Relaxed structures from a DFT study of Ti on Sc's site in Sc2O3 (Ia-3)

They can include metastable forms and reference structures, such as a clean host or a free molecule. Learned potentials proposed many of the starting structures, and made any amorphous part.

A periodic cell (O96Sc63Ti, atomic moments summing to 0.9 μB), relaxed in r2SCAN:
160
Lattice="-9.8336 -9.8336 0 -9.8336 0 -9.8336 0 -9.8336 -9.8336" pbc="T T T"
O -11.199 -11.105 -18.742
O -13.81 -13.352 -18.379
O -16.044 -15.693 -18.275
Sc -12.642 -14.747 -17.212
Sc -11.932 -9.842 -17.218
Sc -14.753 -12.291 -16.857
Sc -9.83 -7.385 -16.867
O -16.043 -13.812 -16.143
O -13.459 -10.773 -16.146
O -8.545 -8.899 -16.142
O -15.691 -18.274 -16.043
O -13.812 -16.144 -16.042
O -10.77 -11.229 -16.04
O -18.273 -16.044 -15.691
O -13.359 -13.462 -15.691
O -11.227 -8.547 -15.7
Sc -12.291 -16.858 -14.752
Sc -14.752 -14.752 -14.752
Sc -12.293 -11.943 -14.754
Sc -9.835 -9.833 -14.752
Sc -17.212 -12.643 -14.746
Sc -7.375 -7.729 -14.749
O -13.35 -18.381 -13.809
O -16.142 -16.043 -13.811
O -11.228 -13.463 -13.812
O -8.443 -11.124 -13.812
O -13.354 -8.547 -13.815
O -10.772 -16.147 -13.459
O -15.69 -13.359 -13.461
O -13.813 -11.229 -13.463
O -8.896 -8.443 -13.461
O -10.771 -6.309 -13.462
O -13.46 -15.691 -13.359
O -18.379 -13.81 -13.351
O -8.546 -13.815 -13.355
O -11.122 -10.774 -13.36
O -6.204 -8.896 -13.357
Sc -14.744 -17.213 -12.641
Sc -9.835 -12.294 -12.643
Sc -16.856 -14.753 -12.292
Sc -11.941 -14.753 -12.291
Sc -12.643 -9.836 -12.294
Sc -7.726 -9.836 -12.292
Sc -2.798 -9.838 -12.283
Sc -11.937 -4.916 -12.29
Sc -9.841 -17.219 -11.933
Sc -14.752 -12.294 -11.942
Sc -4.917 -12.292 -11.938
Sc -9.832 -7.375 -11.94
O -11.103 -18.746 -11.196
O -8.547 -15.702 -11.228
O -13.462 -13.813 -11.227
O -16.041 -10.772 -11.23
O -6.205 -10.771 -11.225
O -11.122 -8.896 -11.228
O -8.543 -5.855 -11.224
O -10.771 -13.36 -11.121
O -18.743 -11.199 -11.105
O -8.896 -11.229 -11.122
O -13.811 -8.445 -11.123
O -3.964 -8.441 -11.12
O -5.852 -6.313 -11.121
O -10.767 -3.523 -11.121
O -11.228 -16.043 -10.771
O -16.147 -13.459 -10.772
O -6.31 -13.462 -10.771
O -13.36 -11.124 -10.772
O -3.523 -11.123 -10.769
O -8.439 -8.546 -10.772
O -11.225 -6.206 -10.771
Sc -7.385 -16.869 -9.832
Sc -9.832 -14.754 -9.834
Sc -12.293 -12.644 -9.834
Sc -17.219 -11.932 -9.842
Sc -7.375 -11.94 -9.832
Sc -14.753 -9.835 -9.834
Sc -9.833 -9.834 -9.834
Sc -4.914 -9.832 -9.834
Ti 0.001 -9.831 -9.831
Sc -12.292 -7.727 -9.835
Sc -2.448 -7.736 -9.826
Sc -7.374 -7.024 -9.833
Sc -9.834 -4.915 -9.833
Sc -4.916 -4.917 -9.834
Sc -12.281 -2.8 -9.834
O -8.442 -13.462 -8.896
O -11.228 -11.122 -8.895
O -16.143 -8.545 -8.898
O -6.307 -8.544 -8.894
O -13.357 -6.206 -8.896
O -3.52 -6.209 -8.895
O -8.439 -3.624 -8.896
O -0.924 -8.467 -8.56
O -8.898 -16.145 -8.546
O -13.815 -13.355 -8.546
O -15.704 -11.226 -8.546
O -5.856 -11.223 -8.543
O -10.771 -8.439 -8.545
O -8.895 -6.307 -8.545
O -8.566 -0.919 -8.473
O -11.123 -13.812 -8.443
O -8.545 -10.771 -8.439
O -13.462 -8.897 -8.442
O -3.625 -8.896 -8.438
O -6.204 -5.855 -8.44
O -11.119 -3.968 -8.438
Sc -9.834 -12.293 -7.727
Sc -14.749 -7.375 -7.728
Sc -4.914 -7.375 -7.725
Sc -9.828 -2.449 -7.734
Sc -7.73 -14.751 -7.376
Sc -16.869 -9.829 -7.384
Sc -11.94 -9.832 -7.375
Sc -7.024 -9.832 -7.372
Sc -7.726 -4.915 -7.375
Sc -2.81 -4.915 -7.376
Sc -9.832 -7.374 -7.024
Sc -4.922 -2.455 -7.025
O -13.463 -10.772 -6.31
O -8.545 -8.894 -6.306
O -11.121 -5.853 -6.312
O -1.287 -5.857 -6.316
O -6.206 -3.977 -6.308
O -8.895 -13.358 -6.205
O -10.771 -11.225 -6.206
O -5.853 -8.439 -6.203
O -3.977 -6.309 -6.205
O -8.894 -3.521 -6.208
O -6.312 -11.121 -5.852
O -11.223 -8.544 -5.855
O -8.439 -6.205 -5.854
O -3.525 -3.625 -5.856
O -6.316 -1.287 -5.858
Sc -12.292 -11.939 -4.918
Sc -9.832 -9.835 -4.914
Sc -4.916 -9.834 -4.917
Sc -7.374 -7.725 -4.913
Sc -2.455 -7.025 -4.921
Sc -9.833 -4.917 -4.917
Sc -4.915 -4.916 -4.915
Sc 0 -4.917 -4.917
Sc -7.376 -2.81 -4.915
Sc -4.916 -0.001 -4.917
O -8.439 -11.121 -3.967
O -6.307 -6.206 -3.976
O -1.393 -3.623 -3.975
O -8.896 -8.439 -3.626
O -5.855 -3.524 -3.625
O -3.976 -1.394 -3.624
O -11.122 -10.769 -3.524
O -6.207 -8.895 -3.52
O -3.624 -5.856 -3.524
Sc -9.836 -12.282 -2.799
Sc -4.913 -7.377 -2.81
Sc -7.025 -4.921 -2.455
Sc -7.735 -9.827 -2.449
O -3.623 -3.975 -1.392
O -5.857 -6.316 -1.287
O -8.47 -8.564 -0.923
Sc -4.916 -4.917 0

A periodic cell (O48Sc31Ti, charge +1), relaxed in HSE06:
80
Lattice="0 0 -9.8336 0 9.8336 0 9.8336 0 0" pbc="T T T"
Ti 0 0.004 -9.832
Sc 7.372 2.091 -9.83
Sc 2.463 2.815 -9.81
O 8.523 8.593 -9.002
O 3.546 1.299 -8.899
O 6.316 3.62 -8.897
O 1.384 6.242 -8.898
O 9.005 1.304 -8.599
O 5.859 6.316 -8.553
O 6.242 0.938 -8.452
O 0.936 3.548 -8.538
O 8.54 5.893 -8.451
O 3.939 8.45 -8.545
O 1.237 9.004 -8.53
O 3.622 3.976 -8.446
Sc 4.929 2.466 -7.728
Sc 0.006 7.374 -7.747
Sc 2.814 0.028 -7.371
Sc 2.106 4.931 -7.37
Sc 7.024 4.926 -7.376
Sc 7.742 9.825 -7.376
Sc 0.025 2.466 -7.021
Sc 4.904 7.372 -7.028
O 1.296 0.937 -6.287
O 8.549 3.974 -6.316
O 3.619 5.861 -6.302
O 6.212 8.893 -6.322
O 3.976 1.391 -6.212
O 5.861 3.533 -6.215
O 0.937 6.318 -6.215
O 8.894 8.447 -6.243
O 8.45 1.29 -5.896
O 1.389 3.623 -5.859
O 6.3 6.212 -5.866
O 3.517 8.55 -5.863
Sc 4.916 0 -4.92
Sc 2.465 2.108 -4.905
Sc 7.372 2.806 -4.93
Sc -0.001 4.917 -4.918
Sc 4.917 4.918 -4.92
Sc 2.458 7.025 -4.91
Sc 7.366 7.724 -4.931
Sc 9.832 9.832 -4.918
O 6.314 1.282 -3.976
O 3.534 3.621 -3.974
O 8.442 6.209 -3.98
O 1.384 8.543 -3.943
O 0.937 1.385 -3.593
O 8.892 3.515 -3.623
O 3.969 6.298 -3.623
O 5.854 8.443 -3.628
O 3.621 0.94 -3.519
O 6.211 3.97 -3.537
O 1.282 5.861 -3.52
O 8.534 8.896 -3.549
Sc 4.927 2.459 -2.809
Sc 9.805 7.37 -2.816
Sc 2.089 0.008 -2.463
Sc 2.804 4.904 -2.463
Sc 7.722 4.905 -2.469
Sc 7.018 9.805 -2.466
Sc 9.824 2.459 -2.094
Sc 4.904 7.367 -2.112
O 1.288 3.94 -1.386
O 6.207 5.855 -1.393
O 3.591 8.895 -1.389
O 8.593 0.831 -1.309
O 5.892 1.384 -1.292
O 3.973 3.519 -1.286
O 8.896 6.285 -1.301
O 0.834 8.526 -1.243
O 8.447 3.592 -0.942
O 3.514 6.212 -0.943
O 6.284 8.536 -0.939
O 1.303 1.236 -0.83
Sc 4.914 0 -0.003
Sc 4.916 4.917 -0.002
Sc 9.831 4.917 -0.001
Sc 7.37 7.018 -0.031
Sc 2.458 7.743 -0.012

A periodic cell (O48Sc31Ti, net moment 1 μB), relaxed in HSE06:
80
Lattice="0 0 -9.8336 0 9.8336 0 9.8336 0 0" pbc="T T T"
Sc 7.38 2.098 -9.832
O 3.527 1.296 -8.898
O 6.304 3.626 -8.896
O 1.384 6.216 -8.898
O 8.462 8.56 -8.911
O 8.904 1.37 -8.559
O 0.935 3.535 -8.545
O 5.852 6.313 -8.546
O 3.961 8.45 -8.544
O 1.269 8.915 -8.474
O 6.208 0.941 -8.448
O 3.618 3.976 -8.449
O 8.539 5.869 -8.448
Sc 4.917 2.463 -7.73
Sc 9.832 7.387 -7.742
Sc 2.799 0.007 -7.384
Sc 2.1 4.923 -7.376
Sc 7.019 4.923 -7.38
Sc 7.735 9.831 -7.387
Sc 9.83 2.456 -7.033
Sc 4.909 7.379 -7.025
O 1.286 0.943 -6.306
O 8.539 3.981 -6.312
O 3.62 5.86 -6.307
O 6.205 8.896 -6.311
O 3.969 1.392 -6.214
O 5.853 3.533 -6.211
O 0.935 6.311 -6.213
O 8.891 8.448 -6.213
O 8.443 1.294 -5.87
O 1.384 3.626 -5.862
O 6.3 6.212 -5.861
O 3.521 8.546 -5.86
Sc 4.914 0.004 -4.92
Sc 9.83 0.003 -4.919
Sc 2.455 2.109 -4.916
Sc 7.373 2.814 -4.925
Sc 4.913 4.92 -4.92
Sc 9.829 4.92 -4.919
Sc 2.451 7.026 -4.917
Sc 7.371 7.731 -4.922
O 6.305 1.295 -3.98
O 3.526 3.628 -3.979
O 8.441 6.214 -3.976
O 1.384 8.546 -3.969
O 0.934 1.394 -3.625
O 8.889 3.528 -3.627
O 3.971 6.307 -3.628
O 5.856 8.449 -3.626
O 3.621 0.944 -3.528
O 6.205 3.979 -3.533
O 1.287 5.86 -3.527
O 8.537 8.899 -3.534
Sc 4.917 2.459 -2.813
Sc 9.827 7.386 -2.807
Sc 2.089 0.009 -2.454
Sc 7.025 0.001 -2.454
Sc 2.805 4.916 -2.46
Sc 7.724 4.918 -2.462
Sc 9.825 2.454 -2.098
Sc 4.91 7.378 -2.109
O 8.553 0.929 -1.368
O 1.287 3.97 -1.39
O 6.206 5.864 -1.392
O 3.618 8.898 -1.393
O 5.862 1.39 -1.294
O 3.972 3.528 -1.294
O 8.892 6.306 -1.295
O 0.922 8.472 -1.279
O 1.359 1.278 -0.926
O 8.44 3.625 -0.942
O 3.521 6.212 -0.943
O 6.299 8.544 -0.941
Sc 4.912 0.003 -0.004
Ti 9.829 0.005 -0.002
Sc 2.447 2.807 -0.001
Sc 4.914 4.919 -0.003
Sc 9.828 4.92 -0.003
Sc 7.379 7.031 -0.005
Sc 2.446 7.742 -0.009

A periodic cell (O48Sc31Ti, charge -1, net moment 2 μB), relaxed in HSE06:
80
Lattice="0 0 -9.8336 0 9.8336 0 9.8336 0 0" pbc="T T T"
Sc 7.391 7.035 -9.827
Sc 2.44 7.736 -9.827
O 3.527 1.289 -8.896
O 6.296 3.622 -8.898
O 1.386 6.187 -8.897
O 8.411 8.515 -8.839
O 6.193 0.936 -8.451
O 8.836 1.43 -8.525
O 0.939 3.526 -8.547
O 5.856 6.302 -8.54
O 3.996 8.451 -8.541
O 3.624 3.971 -8.449
O 8.538 5.838 -8.448
O 1.323 8.81 -8.388
Sc 4.915 2.453 -7.734
Sc 9.829 7.383 -7.727
Sc 7.732 0.003 -7.391
Sc 2.102 4.911 -7.384
Sc 7.02 4.908 -7.387
Sc 2.792 9.822 -7.391
Sc 9.823 2.443 -7.043
Sc 4.92 7.38 -7.024
O 1.288 0.942 -6.307
O 8.537 3.976 -6.303
O 3.625 5.855 -6.309
O 6.207 8.893 -6.302
O 3.974 1.387 -6.211
O 5.855 3.526 -6.208
O 0.94 6.295 -6.208
O 8.893 8.447 -6.194
O 1.386 3.623 -5.862
O 6.306 6.205 -5.86
O 3.533 8.539 -5.858
O 8.449 1.291 -5.846
Sc 4.916 0 -4.919
Sc 2.455 2.103 -4.923
Sc 7.379 2.809 -4.916
Sc -0.001 4.917 -4.919
Sc 4.916 4.917 -4.92
Sc 2.453 7.022 -4.924
Sc 7.377 7.731 -4.916
Sc 0 9.832 -4.918
O 6.299 1.295 -3.981
O 3.527 3.628 -3.978
O 8.443 6.209 -3.977
O 1.385 8.54 -3.992
O 0.938 1.388 -3.645
O 8.891 3.538 -3.631
O 3.976 6.306 -3.629
O 5.857 8.445 -3.628
O 3.623 0.941 -3.537
O 6.205 3.978 -3.53
O 1.295 5.858 -3.535
O 8.541 8.893 -3.531
Sc 4.911 2.452 -2.813
Sc 0.007 7.391 -2.798
Sc 2.809 4.923 -2.452
Sc 7.73 4.922 -2.454
Sc 7.036 0.011 -2.447
Sc 2.098 9.832 -2.448
Sc 0.002 2.45 -2.111
Sc 4.916 7.382 -2.103
O 8.508 1.022 -1.451
O 1.293 3.995 -1.387
O 6.206 5.862 -1.391
O 3.635 8.897 -1.389
O 5.835 1.383 -1.296
O 3.976 3.533 -1.297
O 8.893 6.309 -1.293
O 0.995 8.402 -1.314
O 1.42 1.317 -1
O 8.445 3.646 -0.942
O 3.536 6.209 -0.941
O 6.307 8.542 -0.942
Sc 7.393 2.098 -0.012
Sc 2.441 2.795 -0.012
Sc 4.917 4.917 -0.001
Sc 9.83 4.917 -0.002
Sc 4.915 9.832 -0.004
Ti 9.832 9.832 -0.003

A periodic cell (O48Sc31Ti, charge +1), relaxed in DD-RSH-CAM:
80
Lattice="0 0 -9.8336 0 9.8336 0 9.8336 0 0" pbc="T T T"
Sc 7.377 2.084 -9.831
Sc 2.463 2.817 -9.804
O 8.534 8.592 -9.01
O 3.556 1.303 -8.895
O 6.313 3.616 -8.897
O 1.378 6.246 -8.894
O 9.011 1.296 -8.597
O 5.861 6.309 -8.551
O 6.246 0.942 -8.456
O 0.939 3.557 -8.532
O 8.54 5.897 -8.459
O 3.934 8.456 -8.543
O 1.238 9.01 -8.539
O 3.621 3.976 -8.449
Sc 0.005 7.379 -7.751
Sc 4.93 2.468 -7.725
Sc 2.815 0.03 -7.373
Sc 2.11 4.932 -7.368
Sc 7.026 4.926 -7.378
Sc 7.747 9.824 -7.382
Sc 0.03 2.463 -7.019
Sc 4.907 7.376 -7.031
O 1.303 0.94 -6.279
O 8.547 3.971 -6.312
O 3.619 5.867 -6.297
O 6.216 8.894 -6.316
O 3.975 1.386 -6.214
O 5.866 3.539 -6.216
O 0.939 6.314 -6.22
O 8.891 8.453 -6.248
O 8.454 1.293 -5.902
O 1.386 3.622 -5.86
O 6.292 6.213 -5.869
O 3.523 8.547 -5.865
Sc 4.915 -0.001 -4.918
Sc 9.832 0 -4.919
Sc 2.467 2.11 -4.904
Sc 7.375 2.806 -4.928
Sc 4.915 4.916 -4.919
Sc 9.831 4.917 -4.919
Sc 2.457 7.027 -4.91
Sc 7.364 7.722 -4.935
O 6.309 1.285 -3.974
O 3.537 3.62 -3.969
O 8.445 6.211 -3.978
O 1.376 8.54 -3.939
O 0.941 1.379 -3.588
O 8.893 3.519 -3.619
O 3.966 6.294 -3.623
O 5.856 8.445 -3.625
O 8.529 8.891 -3.559
O 3.614 0.939 -3.522
O 6.212 3.966 -3.542
O 1.284 5.862 -3.527
Sc 4.924 2.458 -2.81
Sc 9.803 7.37 -2.817
Sc 2.083 0.004 -2.457
Sc 2.806 4.908 -2.46
Sc 7.722 4.901 -2.471
Sc 7.017 9.803 -2.466
Sc 9.824 2.454 -2.088
Sc 4.9 7.365 -2.113
O 1.293 3.934 -1.381
O 6.21 5.857 -1.39
O 3.587 8.893 -1.382
O 8.591 0.824 -1.301
O 5.896 1.378 -1.296
O 3.97 3.523 -1.288
O 8.89 6.277 -1.305
O 0.825 8.534 -1.244
O 8.452 3.587 -0.943
O 3.518 6.217 -0.942
O 6.276 8.53 -0.945
O 1.296 1.24 -0.824
Ti 0 0.005 0
Sc -0.001 4.916 -0.004
Sc 4.915 4.917 -0.003
Sc 7.369 7.019 -0.031
Sc 2.452 7.748 -0.011
Sc 4.916 9.832 -0.002

A periodic cell (O48Sc31Ti, net moment 1 μB), relaxed in DD-RSH-CAM:
80
Lattice="0 0 -9.8336 0 9.8336 0 9.8336 0 0" pbc="T T T"
O 3.532 1.298 -8.895
O 6.299 3.623 -8.894
O 1.379 6.218 -8.895
O 8.465 8.556 -8.909
O 8.903 1.367 -8.555
O 6.211 0.943 -8.454
O 0.938 3.539 -8.542
O 3.616 3.974 -8.453
O 8.536 5.871 -8.453
O 5.853 6.306 -8.542
O 3.96 8.455 -8.542
O 1.272 8.914 -8.478
Sc 4.917 2.463 -7.729
Sc 9.831 7.388 -7.741
Sc 2.799 0.006 -7.382
Sc 2.102 4.923 -7.376
Sc 7.019 4.923 -7.38
Sc 7.734 9.831 -7.388
Sc 9.829 2.458 -7.033
Sc 4.909 7.379 -7.026
O 1.289 0.946 -6.302
O 8.536 3.98 -6.306
O 3.618 5.862 -6.301
O 6.208 8.893 -6.306
O 3.966 1.387 -6.217
O 5.855 3.538 -6.214
O 0.937 6.306 -6.216
O 8.889 8.454 -6.216
O 8.448 1.296 -5.871
O 1.38 3.624 -5.864
O 6.295 6.214 -5.863
O 3.527 8.543 -5.861
Sc 4.914 0.004 -4.921
Sc 9.83 0.004 -4.918
Sc 2.455 2.11 -4.916
Sc 7.373 2.813 -4.924
Sc 4.913 4.92 -4.92
Sc 9.829 4.92 -4.919
Sc 2.451 7.027 -4.917
Sc 7.371 7.729 -4.923
O 6.299 1.298 -3.979
O 3.532 3.625 -3.976
O 8.445 6.216 -3.974
O 1.379 8.543 -3.968
O 0.937 1.389 -3.622
O 8.886 3.534 -3.624
O 3.969 6.302 -3.626
O 5.858 8.454 -3.624
O 3.618 0.946 -3.533
O 6.207 3.977 -3.538
O 1.29 5.862 -3.534
O 8.534 8.896 -3.538
Sc 4.917 2.459 -2.812
Sc 9.828 7.384 -2.808
Sc 2.089 0.009 -2.453
Sc 7.025 0.002 -2.456
Sc 2.805 4.916 -2.46
Sc 7.723 4.917 -2.462
Sc 9.826 2.454 -2.098
Sc 4.91 7.378 -2.111
O 8.549 0.931 -1.365
O 1.29 3.969 -1.384
O 6.208 5.865 -1.387
O 3.615 8.896 -1.388
O 5.864 1.385 -1.296
O 3.971 3.534 -1.297
O 8.889 6.302 -1.298
O 0.923 8.475 -1.283
O 1.356 1.282 -0.927
O 8.445 3.622 -0.944
O 3.527 6.215 -0.945
O 6.294 8.541 -0.944
Sc 4.912 0.003 -0.004
Ti 9.828 0.004 -0.003
Sc 7.381 2.099 0.001
Sc 2.449 2.807 -0.002
Sc 4.915 4.919 -0.003
Sc 9.828 4.92 -0.002
Sc 7.377 7.03 -0.004
Sc 2.445 7.742 -0.008

A periodic cell (O48Sc31Ti, charge -1, net moment 2 μB), relaxed in DD-RSH-CAM:
80
Lattice="0 0 -9.8336 0 9.8336 0 9.8336 0 0" pbc="T T T"
Sc 7.387 7.037 -9.825
O 3.524 1.291 -8.892
O 6.29 3.62 -8.895
O 1.38 6.193 -8.895
O 8.397 8.507 -8.823
O 6.191 0.938 -8.452
O 8.82 1.438 -8.507
O 0.941 3.527 -8.543
O 3.622 3.972 -8.453
O 8.534 5.837 -8.457
O 5.859 6.292 -8.538
O 3.993 8.454 -8.538
O 1.317 8.82 -8.404
Sc 4.91 2.451 -7.736
Sc 9.824 7.385 -7.725
Sc 7.729 0.003 -7.391
Sc 2.101 4.911 -7.385
Sc 7.021 4.909 -7.383
Sc 2.796 9.82 -7.39
Sc 9.822 2.445 -7.037
Sc 4.924 7.38 -7.026
O 1.292 0.942 -6.309
O 8.534 3.973 -6.296
O 3.623 5.858 -6.305
O 6.211 8.891 -6.293
O 3.971 1.381 -6.214
O 5.856 3.53 -6.212
O 0.94 6.29 -6.214
O 8.892 8.45 -6.191
O 1.382 3.623 -5.864
O 6.3 6.209 -5.861
O 3.539 8.534 -5.863
O 8.451 1.297 -5.841
Sc 4.915 0 -4.92
Sc 9.832 0.001 -4.92
Sc 2.452 2.102 -4.926
Sc 7.379 2.812 -4.912
Sc 4.916 4.916 -4.919
Sc 9.832 4.916 -4.919
Sc 2.452 7.022 -4.926
Sc 7.379 7.731 -4.913
O 6.292 1.298 -3.976
O 3.53 3.624 -3.978
O 8.45 6.21 -3.975
O 1.378 8.536 -3.998
O 0.939 1.383 -3.646
O 8.892 3.543 -3.625
O 3.975 6.303 -3.627
O 5.86 8.453 -3.624
O 3.62 0.941 -3.545
O 6.209 3.975 -3.534
O 1.298 5.86 -3.543
O 8.54 8.89 -3.53
Sc 4.908 2.453 -2.813
Sc 0.009 7.387 -2.801
Sc 2.811 4.925 -2.455
Sc 7.73 4.922 -2.454
Sc 7.036 0.013 -2.449
Sc 2.102 9.829 -2.447
Sc 0.006 2.448 -2.113
Sc 4.921 7.381 -2.103
O 8.514 1.013 -1.434
O 1.297 3.996 -1.383
O 6.21 5.861 -1.384
O 3.641 8.895 -1.385
O 5.837 1.378 -1.301
O 3.972 3.54 -1.301
O 8.889 6.305 -1.294
O 1.01 8.396 -1.331
O 1.435 1.327 -1.015
O 8.451 3.641 -0.943
O 3.541 6.213 -0.943
O 6.305 8.543 -0.947
Sc 4.916 0 -0.001
Ti 9.832 0 -0.003
Sc 7.388 2.1 -0.006
Sc 2.443 2.797 -0.013
Sc 0 4.916 -0.003
Sc 4.915 4.916 -0.003
Sc 2.442 7.733 0
